Relaxed structures: Na2ScAgCl6

One point defect at a time was put into Na2ScAgCl6: Na vacancy (site 1 of 2); Cl vacancy (site 1 of 2). The perfect cell has 30 atoms. Its lattice was held, and the atoms relaxed.

Na2ScAgCl6 (R3), relaxed in PBEsol:
{"group": "R3", "cell": {"a": 6.781, "c": 17.794}, "sites": [["Ag", "3a", 0, 0, 0.7993], ["Cl", "9b", 0.0242, 0.7213, 0.3946], ["Cl", "9b", 0.0527, 0.3416, 0.8995], ["Na", "3a", 0, 0, 0.0026], ["Na", "3a", 0, 0, 0.5122], ["Sc", "3a", 0, 0, 0.3085]]}

A neutral Na vacancy (site 1 of 2) in Na2ScAgCl6 (R3), 30-atom cell, spin-polarized, relaxed in PBEsol:
29
Lattice="3.3904 5.8724 0 3.3904 -5.8724 0 0 0 -17.7936" pbc="T T T"
Cl 4.509 -3.587 -16.714
Cl 1.42 -2.112 -16.714
Cl 4.242 -0.174 -16.714
Ag 3.39 1.957 -15.647
Na 3.39 -1.957 -14.665
Cl 2.057 0.304 -13.684
Cl 5.489 1.63 -13.684
Cl 2.625 3.939 -13.684
Sc 0 0 -12.363
Na 3.39 1.957 -11.826
Cl 4.22 -4.08 -10.797
Cl 1.138 -1.615 -10.797
Cl 4.814 -0.178 -10.797
Ag 3.39 -1.957 -9.468
Na 0 0 -8.674
Cl 2.626 0.033 -7.698
Cl 5.44 2.257 -7.698
Cl 2.106 3.582 -7.698
Sc 3.39 1.957 -6.331
Na 3.39 -1.957 -5.746
Cl 4.602 0.365 -4.836
Cl 1.405 1.704 -4.836
Cl 4.164 3.803 -4.836
Ag 0 0 -3.244
Na 3.39 1.957 -2.702
Cl 2.567 -3.833 -1.826
Cl 5.427 -1.733 -1.826
Cl 2.178 -0.306 -1.826
Sc 3.39 -1.957 -0.444

A neutral Na vacancy (site 1 of 2) in Na2ScAgCl6 (R3), 30-atom cell, spin-polarized, relaxed in r2SCAN:
29
Lattice="3.4038 5.8955 0 3.4038 -5.8955 0 0 0 -18.0841" pbc="T T T"
Cl 4.489 -3.633 -16.98
Cl 1.417 -2.071 -16.98
Cl 4.305 -0.192 -16.98
Ag 3.404 1.965 -15.929
Na 3.404 -1.965 -14.935
Cl 2.077 0.259 -13.89
Cl 5.545 1.669 -13.89
Cl 2.59 3.967 -13.89
Sc 0 0 -12.552
Na 3.404 1.965 -12.083
Cl 4.29 -4.117 -10.973
Cl 1.097 -1.657 -10.973
Cl 4.824 -0.122 -10.973
Ag 3.404 -1.965 -9.636
Na 0 0 -8.86
Cl 2.591 0.044 -7.8
Cl 5.474 2.221 -7.8
Cl 2.147 3.63 -7.8
Sc 3.404 1.965 -6.427
Na 3.404 -1.965 -5.911
Cl 4.582 0.334 -4.906
Cl 1.402 1.761 -4.906
Cl 4.228 3.801 -4.906
Ag 0 0 -3.279
Na 3.404 1.965 -2.818
Cl 2.524 -3.841 -1.819
Cl 5.468 -1.789 -1.819
Cl 2.219 -0.265 -1.819
Sc 3.404 -1.965 -0.448

A neutral Cl vacancy (site 1 of 2) in Na2ScAgCl6 (R3), 30-atom cell, spin-polarized, relaxed in PBEsol:
29
Lattice="3.3904 5.8724 0 3.3904 -5.8724 0 0 0 -17.7936" pbc="T T T"
Na 3.38 5.843 -17.737
Cl 4.48 -3.638 -16.676
Cl 1.375 -2.134 -16.706
Cl 4.267 -0.199 -16.666
Ag 3.364 1.924 -15.399
Na 3.311 -1.977 -14.685
Cl 1.989 0.157 -13.6
Cl 5.494 1.724 -13.563
Cl 2.418 3.948 -13.619
Sc 6.683 -0.039 -12.299
Na 3.281 1.95 -11.936
Cl 4.664 -0.025 -10.675
Cl 0.925 1.597 -10.616
Cl 4.224 4.16 -10.648
Ag 3.266 -2.06 -10.399
Na 6.486 0.076 -8.615
Cl 2.177 -3.337 -7.767
Cl 2.202 3.575 -7.699
Sc 3.673 2.303 -6.227
Na 3.643 -2.088 -5.714
Cl 4.763 0.321 -5.189
Cl 1.66 1.637 -4.937
Cl 4.512 3.848 -4.61
Ag 3.348 -5.799 -3.431
Na 3.393 1.931 -2.644
Cl 2.562 -3.884 -1.785
Cl 5.419 -1.738 -1.819
Cl 2.162 -0.28 -1.739
Sc 3.39 -1.97 -0.402
